Relaxed structures: Ta3B4

A uniaxial stress strained Ta3B4 along [001]. Positive strain is tensile. The atoms and the rest of the lattice relaxed, so that the only stress is the imposed one.

Ta3B4 (Immm), -1.5% uniaxial strain along [001], relaxed in r2SCAN (VASP):
{"group": "Immm", "cell": {"a": 3.142, "b": 3.306, "c": 13.812}, "sites": [["B", "4i", 0, 0, 0.4358], ["B", "4j", 0, 0.5, 0.1339], ["Ta", "2a", 0, 0, 0], ["Ta", "4j", 0, 0.5, 0.3149]]}

Ta3B4 (Immm), -1.5% uniaxial strain along [001], relaxed in PBEsol (VASP):
{"group": "Immm", "cell": {"a": 3.132, "b": 3.289, "c": 13.771}, "sites": [["B", "4i", 0, 0, 0.4357], ["B", "4j", 0, 0.5, 0.134], ["Ta", "2a", 0, 0, 0], ["Ta", "4j", 0, 0.5, 0.3147]]}

Ta3B4 (Immm), -0.75% uniaxial strain along [001], relaxed in r2SCAN (VASP):
{"group": "Immm", "cell": {"a": 3.14, "b": 3.297, "c": 13.917}, "sites": [["B", "4i", 0, 0, 0.4358], ["B", "4j", 0, 0.5, 0.1336], ["Ta", "2a", 0, 0, 0], ["Ta", "4j", 0, 0.5, 0.3149]]}

Ta3B4 (Immm), -0.75% uniaxial strain along [001], relaxed in PBEsol (VASP):
{"group": "Immm", "cell": {"a": 3.129, "b": 3.281, "c": 13.876}, "sites": [["B", "4i", 0, 0, 0.4357], ["B", "4j", 0, 0.5, 0.1337], ["Ta", "2a", 0, 0, 0], ["Ta", "4j", 0, 0.5, 0.3147]]}

Ta3B4 (Immm), +0.75% uniaxial strain along [001], relaxed in r2SCAN (VASP):
{"group": "Immm", "cell": {"a": 3.133, "b": 3.281, "c": 14.128}, "sites": [["B", "4i", 0, 0, 0.4358], ["B", "4j", 0, 0.5, 0.133], ["Ta", "2a", 0, 0, 0], ["Ta", "4j", 0, 0.5, 0.3149]]}

Ta3B4 (Immm), +0.75% uniaxial strain along [001], relaxed in PBEsol (VASP):
{"group": "Immm", "cell": {"a": 3.123, "b": 3.265, "c": 14.086}, "sites": [["B", "4i", 0, 0, 0.4357], ["B", "4j", 0, 0.5, 0.1331], ["Ta", "2a", 0, 0, 0], ["Ta", "4j", 0, 0.5, 0.3147]]}

Ta3B4 (Immm), +1.5% uniaxial strain along [001], relaxed in r2SCAN (VASP):
{"group": "Immm", "cell": {"a": 3.129, "b": 3.274, "c": 14.233}, "sites": [["B", "4i", 0, 0, 0.4357], ["B", "4j", 0, 0.5, 0.1326], ["Ta", "2a", 0, 0, 0], ["Ta", "4j", 0, 0.5, 0.315]]}

Ta3B4 (Immm), +1.5% uniaxial strain along [001], relaxed in PBEsol (VASP):
{"group": "Immm", "cell": {"a": 3.119, "b": 3.258, "c": 14.191}, "sites": [["B", "4i", 0, 0, 0.4356], ["B", "4j", 0, 0.5, 0.1328], ["Ta", "2a", 0, 0, 0], ["Ta", "4j", 0, 0.5, 0.3148]]}

Ta3B4 (Immm), +1.5% uniaxial strain along [001], other dimensions held, relaxed in r2SCAN (VASP):
{"group": "Immm", "cell": {"a": 3.136, "b": 3.289, "c": 14.233}, "sites": [["B", "4i", 0, 0, 0.4357], ["B", "4j", 0, 0.5, 0.1327], ["Ta", "2a", 0, 0, 0], ["Ta", "4j", 0, 0.5, 0.315]]}

Ta3B4 (Immm), +1.5% uniaxial strain along [001], other dimensions held, relaxed in PBEsol (VASP):
{"group": "Immm", "cell": {"a": 3.126, "b": 3.272, "c": 14.191}, "sites": [["B", "4i", 0, 0, 0.4356], ["B", "4j", 0, 0.5, 0.1329], ["Ta", "2a", 0, 0, 0], ["Ta", "4j", 0, 0.5, 0.3148]]}
